Relaxed structures: MnNi7

In MnNi7, every Ni atom was replaced by Fe or Co. Each began in the structure of MnNi7, and the atoms and the lattice relaxed within its symmetry.

MnNi7 (Fm-3m), spin-polarized, relaxed in LDA (VASP):
{"group": "Fm-3m", "cell": {"a": 6.892}, "sites": [["Mn", "4a", 0, 0, 0], ["Ni", "4b", 0, 0, 0.5], ["Ni", "24d", 0, 0.25, 0.25]]}

MnNi7 (Fm-3m), spin-polarized, relaxed in TM (VASP):
{"group": "Fm-3m", "cell": {"a": 6.995}, "sites": [["Mn", "4a", 0, 0, 0], ["Ni", "4b", 0, 0, 0.5], ["Ni", "24d", 0, 0.25, 0.25]]}

MnNi7 (Fm-3m), spin-polarized, relaxed in HSE03 (our DFT code):
{"group": "Fm-3m", "cell": {"a": 7.127}, "sites": [["Mn", "4a", 0, 0, 0], ["Ni", "4b", 0, 0, 0.5], ["Ni", "24d", 0, 0.25, 0.25]]}

MnFe7 (Fm-3m), spin-polarized, relaxed in LDA (VASP) (doubtful):
{"group": "Fm-3m", "cell": {"a": 6.766}, "sites": [["Fe", "4b", 0, 0, 0.5], ["Fe", "24d", 0, 0.25, 0.25], ["Mn", "4a", 0, 0, 0]]}

MnFe7 (Fm-3m), spin-polarized, relaxed in TM (VASP):
{"group": "Fm-3m", "cell": {"a": 7.25}, "sites": [["Fe", "4b", 0, 0, 0.5], ["Fe", "24d", 0, 0.25, 0.25], ["Mn", "4a", 0, 0, 0]]}

MnFe7 (Fm-3m), spin-polarized, relaxed in HSE03 (our DFT code):
{"group": "Fm-3m", "cell": {"a": 7.508}, "sites": [["Fe", "4b", 0, 0, 0.5], ["Fe", "24d", 0, 0.25, 0.25], ["Mn", "4a", 0, 0, 0]]}

MnCo7 (Fm-3m), spin-polarized, relaxed in TM (VASP):
{"group": "Fm-3m", "cell": {"a": 7.03}, "sites": [["Co", "4b", 0, 0, 0.5], ["Co", "24d", 0, 0.25, 0.25], ["Mn", "4a", 0, 0, 0]]}

MnCo7 (Fm-3m), spin-polarized, relaxed in HSE06 (our DFT code):
{"group": "Fm-3m", "cell": {"a": 7.269}, "sites": [["Co", "4b", 0, 0, 0.5], ["Co", "24d", 0, 0.25, 0.25], ["Mn", "4a", 0, 0, 0]]}

MnCo7 (Fm-3m), spin-polarized, relaxed in HSE03 (our DFT code):
{"group": "Fm-3m", "cell": {"a": 7.267}, "sites": [["Co", "4b", 0, 0, 0.5], ["Co", "24d", 0, 0.25, 0.25], ["Mn", "4a", 0, 0, 0]]}

MnFe7 (Fm-3m), held on the lattice of MnNi7, spin-polarized, relaxed in r2SCAN (our DFT code):
{"group": "Fm-3m", "cell": {"a": 7.025}, "sites": [["Fe", "4b", 0, 0, 0.5], ["Fe", "24d", 0, 0.25, 0.25], ["Mn", "4a", 0, 0, 0]]}

MnFe7 (Fm-3m), held on the lattice of MnNi7, spin-polarized, relaxed in PBEsol (our DFT code) (doubtful):
{"group": "Fm-3m", "cell": {"a": 6.978}, "sites": [["Fe", "4b", 0, 0, 0.5], ["Fe", "24d", 0, 0.25, 0.25], ["Mn", "4a", 0, 0, 0]]}

MnFe7 (Fm-3m), held on the lattice of MnNi7, spin-polarized, relaxed in LDA (VASP) (doubtful):
{"group": "Fm-3m", "cell": {"a": 6.892}, "sites": [["Fe", "4b", 0, 0, 0.5], ["Fe", "24d", 0, 0.25, 0.25], ["Mn", "4a", 0, 0, 0]]}

MnFe7 (Fm-3m), held on the lattice of MnNi7, spin-polarized, relaxed in TM (VASP) (doubtful):
{"group": "Fm-3m", "cell": {"a": 6.995}, "sites": [["Fe", "4b", 0, 0, 0.5], ["Fe", "24d", 0, 0.25, 0.25], ["Mn", "4a", 0, 0, 0]]}

MnFe7 (Fm-3m), held on the lattice of MnNi7, spin-polarized, relaxed in r2SCAN+rVV10 (our DFT code):
{"group": "Fm-3m", "cell": {"a": 6.999}, "sites": [["Fe", "4b", 0, 0, 0.5], ["Fe", "24d", 0, 0.25, 0.25], ["Mn", "4a", 0, 0, 0]]}

MnFe7 (Fm-3m), held on the lattice of MnNi7, spin-polarized, relaxed in HSE06 (our DFT code):
{"group": "Fm-3m", "cell": {"a": 7.127}, "sites": [["Fe", "4b", 0, 0, 0.5], ["Fe", "24d", 0, 0.25, 0.25], ["Mn", "4a", 0, 0, 0]]}

MnFe7 (Fm-3m), held on the lattice of MnNi7, spin-polarized, relaxed in HSE03 (our DFT code):
{"group": "Fm-3m", "cell": {"a": 7.127}, "sites": [["Fe", "4b", 0, 0, 0.5], ["Fe", "24d", 0, 0.25, 0.25], ["Mn", "4a", 0, 0, 0]]}
